Magnetic moments of Fe3GeO5 (Pmn21)

The starting structure is that of Cd3SiO5 (P4/nmm), with Cd replaced by Fe, and Si replaced by Ge.

Method
VASP relaxed the atoms and the lattice in PBE+U, with PBE PAW potentials (O, Fe_pv, Ge_d), a 520 eV cutoff, Gaussian smearing of 0.05 eV, U = 5.3 eV on Fe d and 4×4×5 k-points along the computed cell's own vectors. r2SCAN was run once at that geometry, with no U, from the same starting spins. The spins are collinear and spin–orbit coupling is left out, so no moment has an orbital part. An atom's moment is the part within a sphere round it, so the atoms' moments needn't add up to the cell's. In a test, such moments on V to Ni lay typically 0.2 to 0.4 μB from measured ordered moments. In a test, a search of spin orders like the one below ended with antiparallel spins for three in four known antiferromagnets, and with parallel ones for seven in eight ferromagnets.

Computing times, on virtual CPUs of a shared Intel Xeon server
Method | k-points | Work | Runs | Total CPU time
PBE+U (VASP) | 4×4×5 | 1 cell of 18 atoms, relaxed | 16 | 24 h
r2SCAN (VASP) | 4×4×5 | 1 cell of 18 atoms, fixed geometry | 1 | 89 min
A total includes any relaxation, mostly from another method's geometry, and further runs for band edges, spin states, other properties or references, whose cells and meshes can differ.

A machine-learned potential finds that the relaxed structure, once disturbed, distorts and gains about 15 meV per atom or more. The PBE+U formation energy is against the pure elements, each relaxed by the same method but with no U on Fe. It includes the fitted corrections of Wang et al. (2021) that the Materials Project uses: −0.687 eV for each O and −2.256 eV for each Fe. In a test on known compounds, such values lay typically 0.05 eV per atom from measured enthalpies, and over 0.18 in one case of ten. It doesn't show whether the crystal is stable against other compounds.

Results
Net spin moment of the 18-atom cell: PBE+U gives 0.00 μB, r2SCAN gives 0.00 μB
Formation energy: PBE+U gives −1.707 eV/atom
Volume: PBE+U gives 12.25 Å³ per atom

In PBE+U the state given has antiparallel spins that cancel, and a gap at the computed k-points. Its spins started with sizes of 5 μB on Fe. The crystal was first relaxed from a start with parallel spins, and two other patterns of signs were then tried at that geometry. The lower lay 9 meV per atom of Fe below the first state, so it was relaxed in its turn and is the one given. The first had parallel spins, with a net moment of 24.00 μB for this cell. So small a difference leaves the true order open. The relaxation kept the symmetry of the atoms and their starting spins. Any distortions of under 0.02 Å were then averaged out. The crystal started in the space group P4/nmm and ended in Pmn21. That change may belong to this one state at 0 K, and need not be seen in a sample.

Structure
The crystal is orthorhombic (Pmn21). Its 18-atom cell in JSON:
{"lattice_angstrom": [[6.7961, 0.0, 0.0], [0.0, 6.8602, 0.0], [0.0, 0.0, 4.728]], "species": ["O", "O", "O", "O", "O", "O", "O", "O", "O", "O", "Fe", "Fe", "Fe", "Fe", "Fe", "Fe", "Ge", "Ge"], "fractional": [[0.9553, 0.5, 0.3385], [0.4553, 0.0, 0.6615], [0.2934, 0.5, 0.7755], [0.7023, 0.5, 0.7719], [0.0036, 0.2035, 0.7586], [0.0036, 0.7965, 0.7586], [0.5036, 0.2965, 0.2414], [0.2023, 0.0, 0.2281], [0.5036, 0.7035, 0.2414], [0.7934, 0.0, 0.2245], [0.9985, 0.5, 0.9351], [0.4985, 0.0, 0.0649], [0.2713, 0.2321, 0.5271], [0.2713, 0.7679, 0.5271], [0.7713, 0.2679, 0.4729], [0.7713, 0.7321, 0.4729], [0.0007, 0.0, 0.9946], [0.5007, 0.5, 0.0054]]}

Spin moments in μB, in the same order of atoms:
PBE+U: 0.02 −0.01 0.04 0.00 0.02 0.02 −0.02 0.00 −0.02 −0.04 3.71 −3.71 3.73 3.73 −3.73 −3.73 0.00 0.00
r2SCAN: 0.02 −0.02 0.08 −0.01 0.03 0.03 −0.03 0.01 −0.03 −0.08 3.59 −3.59 3.60 3.60 −3.60 −3.60 0.00 0.00